Relaxed structures: ZrPdSi

One point defect at a time was put into ZrPdSi: Si vacancy; Si-on-Pd antisite; Ag interstitial. The perfect cell has 24 atoms. Its lattice was held, and the atoms relaxed.

ZrPdSi (Pnma), relaxed in BEEF-vdW (VASP):
{"group": "Pnma", "cell": {"a": 6.669, "b": 3.908, "c": 7.692}, "sites": [["Pd", "4c", 0.1437, 0.25, 0.5613], ["Si", "4c", 0.2403, 0.75, 0.376], ["Zr", "4c", 0.0278, 0.25, 0.1799]]}

A neutral Si vacancy in ZrPdSi (Pnma), 24-atom cell, relaxed in r2SCAN (our DFT code):
23
Lattice="-6.6426 3.8927 0 6.6426 3.8927 0 0 -3.8927 -7.6161" pbc="T T T"
Pd -2.431 0.973 -7.144
Pd 4.258 0.973 -7.144
Si -4.928 0.973 -6.66
Si 1.736 0.973 -6.696
Zr -0.193 -0.89 -6.194
Zr -0.193 2.836 -6.194
Zr -3.463 2.941 -5.222
Zr 3.18 2.898 -5.222
Si 5.101 0.973 -4.698
Pd 1.007 0.973 -4.288
Pd 1.022 4.866 -4.282
Pd -0.978 -0.879 -3.359
Pd -0.978 2.825 -3.359
Si -5.052 2.916 -2.889
Si 1.591 2.923 -2.889
Zr -3.095 0.973 -2.429
Zr 3.498 0.973 -2.435
Zr 0.178 0.973 -1.368
Zr 0.133 4.866 -1.41
Si -1.753 2.927 -0.9
Si 4.89 2.912 -0.9
Pd -4.296 2.91 -0.484
Pd 2.346 2.929 -0.484

A neutral Si vacancy in ZrPdSi (Pnma), 24-atom cell, relaxed in PBEsol (our DFT code):
23
Lattice="-6.5853 3.8667 0 6.5853 3.8667 0 0 -3.8667 -7.5714" pbc="T T T"
Pd -2.404 0.967 -7.11
Pd 4.226 0.967 -7.107
Si -4.886 0.967 -6.619
Si 1.73 0.967 -6.645
Zr -0.198 -0.88 -6.163
Zr -0.198 2.814 -6.163
Zr -3.431 2.914 -5.179
Zr 3.154 2.886 -5.179
Si 5.061 0.967 -4.675
Pd 0.99 0.967 -4.258
Pd 1.004 4.833 -4.254
Pd -0.965 -0.877 -3.337
Pd -0.965 2.81 -3.337
Si -5.013 2.899 -2.867
Si 1.573 2.902 -2.867
Zr -3.067 0.967 -2.441
Zr 3.467 0.967 -2.425
Zr 0.183 0.967 -1.358
Zr 0.138 4.833 -1.396
Si -1.739 2.903 -0.903
Si 4.846 2.897 -0.903
Pd -4.26 2.889 -0.476
Pd 2.325 2.911 -0.476

A neutral Si vacancy in ZrPdSi (Pnma), 24-atom cell, relaxed in BEEF-vdW (VASP):
23
Lattice="-6.6692 3.9077 0 6.6692 3.9077 0 0 -3.9077 -7.6919" pbc="T T T"
Pd -2.418 0.977 -7.193
Pd 4.289 0.977 -7.218
Si 1.734 0.977 -6.751
Si -4.956 0.977 -6.717
Zr -0.199 -0.913 -6.275
Zr -0.199 2.867 -6.275
Zr 3.173 2.911 -5.256
Zr -3.497 2.95 -5.256
Si 5.101 0.977 -4.758
Pd 1.009 0.977 -4.335
Pd 1.016 4.885 -4.316
Pd -0.993 -0.87 -3.409
Pd -0.993 2.824 -3.409
Si -5.063 2.932 -2.902
Si 1.607 2.929 -2.902
Zr -3.115 0.977 -2.456
Zr 3.525 0.977 -2.457
Zr 0.194 0.977 -1.379
Zr 0.146 4.885 -1.422
Si -1.742 2.935 -0.93
Si 4.927 2.927 -0.93
Pd -4.315 2.924 -0.483
Pd 2.354 2.938 -0.483

A neutral Si-on-Pd antisite in ZrPdSi (Pnma), 24-atom cell, relaxed in r2SCAN (our DFT code):
24
Lattice="-6.6426 3.8927 0 6.6426 3.8927 0 0 -3.8927 -7.6161" pbc="T T T"
Pd 4.274 0.973 -7.153
Si -2.079 0.973 -6.967
Si -4.876 0.973 -6.746
Si 1.803 0.973 -6.68
Zr -0.168 -0.929 -6.242
Zr -0.168 2.876 -6.242
Zr -3.459 2.859 -5.223
Zr 3.184 2.98 -5.223
Si 5.065 0.973 -4.757
Si -1.475 0.973 -4.615
Pd 1.021 0.973 -4.265
Pd 0.946 4.866 -4.329
Pd -0.96 -1.004 -3.321
Pd -0.96 2.95 -3.321
Si -5.083 2.888 -2.913
Si 1.559 2.951 -2.913
Zr -3.185 0.973 -2.436
Zr 3.479 0.973 -2.447
Zr 0.154 0.973 -1.385
Zr 0.065 4.866 -1.317
Si -1.831 2.923 -0.922
Si 4.812 2.916 -0.922
Pd -4.381 2.897 -0.528
Pd 2.261 2.942 -0.528

A neutral Si-on-Pd antisite in ZrPdSi (Pnma), 24-atom cell, relaxed in PBEsol (our DFT code):
24
Lattice="-6.5853 3.8667 0 6.5853 3.8667 0 0 -3.8667 -7.5714" pbc="T T T"
Pd 4.233 0.967 -7.108
Si -2.088 0.967 -6.94
Si -4.832 0.967 -6.698
Si 1.78 0.967 -6.636
Zr -0.172 -0.929 -6.21
Zr -0.172 2.863 -6.21
Zr -3.436 2.842 -5.183
Zr 3.149 2.958 -5.183
Si 5.022 0.967 -4.734
Si -1.464 0.967 -4.593
Pd 0.94 4.833 -4.298
Pd 1.011 0.967 -4.239
Pd -0.95 -1 -3.307
Pd -0.95 2.933 -3.307
Si -5.039 2.87 -2.886
Si 1.546 2.93 -2.886
Zr -3.152 0.967 -2.425
Zr 3.453 0.967 -2.439
Zr 0.159 0.967 -1.374
Zr 0.069 4.833 -1.309
Si -1.808 2.896 -0.93
Si 4.777 2.904 -0.93
Pd -4.331 2.877 -0.515
Pd 2.254 2.923 -0.515

A neutral Si-on-Pd antisite in ZrPdSi (Pnma), 24-atom cell, relaxed in BEEF-vdW (VASP):
24
Lattice="-6.6692 3.9077 0 6.6692 3.9077 0 0 -3.9077 -7.6919" pbc="T T T"
Pd 4.298 0.977 -7.225
Si -2.12 0.977 -7.055
Si -4.914 0.977 -6.792
Si 1.797 0.977 -6.735
Zr -0.182 -0.93 -6.31
Zr -0.182 2.884 -6.31
Zr -3.485 2.876 -5.269
Zr 3.184 2.986 -5.269
Si 5.073 0.977 -4.815
Si -1.506 0.977 -4.688
Pd 0.957 4.885 -4.366
Pd 1.023 0.977 -4.308
Pd -0.966 -1.006 -3.357
Pd -0.966 2.96 -3.357
Si -5.088 2.902 -2.928
Si 1.581 2.959 -2.928
Zr -3.181 0.977 -2.463
Zr 3.505 0.977 -2.479
Zr 0.165 0.977 -1.393
Zr 0.081 4.885 -1.325
Si -1.82 2.937 -0.943
Si 4.849 2.924 -0.943
Pd -4.386 2.914 -0.522
Pd 2.283 2.947 -0.522

A neutral Ag interstitial in ZrPdSi (Pnma), 24-atom cell, relaxed in r2SCAN (our DFT code):
25
Lattice="-6.6426 3.8927 0 6.6426 3.8927 0 0 -3.8927 -7.6161" pbc="T T T"
Pd -2.161 0.973 -7.144
Pd 4.22 0.973 -7.124
Si -4.976 0.973 -6.862
Si 1.692 0.973 -6.67
Zr -0.164 -0.969 -6.268
Zr -0.164 2.915 -6.268
Zr -3.497 -0.615 -5.339
Zr -3.497 2.561 -5.339
Si 5.344 0.973 -4.831
Si -1.557 0.973 -4.665
Ag 3.099 0.973 -4.426
Pd 1.001 4.866 -4.259
Pd 0.678 0.973 -4.21
Pd -1.018 -1.027 -3.315
Pd -1.018 2.973 -3.315
Si -5.058 2.929 -2.903
Si 1.584 2.91 -2.903
Zr -3.173 0.973 -2.416
Zr -3.158 4.866 -1.987
Zr 0.136 0.973 -1.414
Zr 0.165 4.866 -1.402
Si -1.703 2.856 -0.914
Si 4.939 2.983 -0.914
Pd -4.315 2.852 -0.485
Pd 2.327 2.987 -0.485

A neutral Ag interstitial in ZrPdSi (Pnma), 24-atom cell, relaxed in PBEsol (our DFT code):
25
Lattice="-6.5853 3.8667 0 6.5853 3.8667 0 0 -3.8667 -7.5714" pbc="T T T"
Pd -2.148 0.967 -7.098
Pd 4.183 0.967 -7.082
Si -4.94 0.967 -6.825
Si 1.684 0.967 -6.606
Zr -0.163 -0.953 -6.243
Zr -0.163 2.886 -6.243
Zr -3.48 -0.612 -5.305
Zr -3.48 2.546 -5.305
Si 5.326 0.967 -4.835
Si -1.545 0.967 -4.642
Ag 3.116 0.967 -4.381
Pd 0.689 0.967 -4.187
Pd 0.999 4.833 -4.229
Pd -1.014 -1.025 -3.305
Pd -1.014 2.958 -3.305
Si -5.02 2.912 -2.882
Si 1.565 2.888 -2.882
Zr -3.143 0.967 -2.41
Zr -3.149 4.833 -1.955
Zr 0.13 0.967 -1.407
Zr 0.165 4.833 -1.385
Si -1.694 2.837 -0.915
Si 4.891 2.963 -0.915
Pd -4.283 2.825 -0.477
Pd 2.302 2.975 -0.477

A neutral Ag interstitial in ZrPdSi (Pnma), 24-atom cell, relaxed in BEEF-vdW (VASP):
25
Lattice="-6.6692 3.9077 0 6.6692 3.9077 0 0 -3.9077 -7.6919" pbc="T T T"
Pd -2.167 0.977 -7.195
Pd 4.24 0.977 -7.203
Si -5.01 0.977 -6.933
Si 1.701 0.977 -6.684
Zr -0.166 -0.959 -6.353
Zr -0.166 2.913 -6.353
Zr -3.538 -0.627 -5.396
Zr -3.538 2.58 -5.396
Si 5.407 0.977 -4.968
Si -1.572 0.977 -4.715
Ag 3.198 0.977 -4.382
Pd 0.712 0.977 -4.271
Pd 1.011 4.885 -4.298
Pd -1.051 -1.051 -3.362
Pd -1.051 3.005 -3.362
Si -5.076 2.939 -2.928
Si 1.593 2.922 -2.928
Zr -3.177 0.977 -2.455
Zr -3.21 4.885 -1.926
Zr 0.138 0.977 -1.443
Zr 0.172 4.885 -1.405
Si -1.7 2.868 -0.939
Si 4.969 2.994 -0.939
Pd -4.353 2.837 -0.488
Pd 2.316 3.025 -0.488
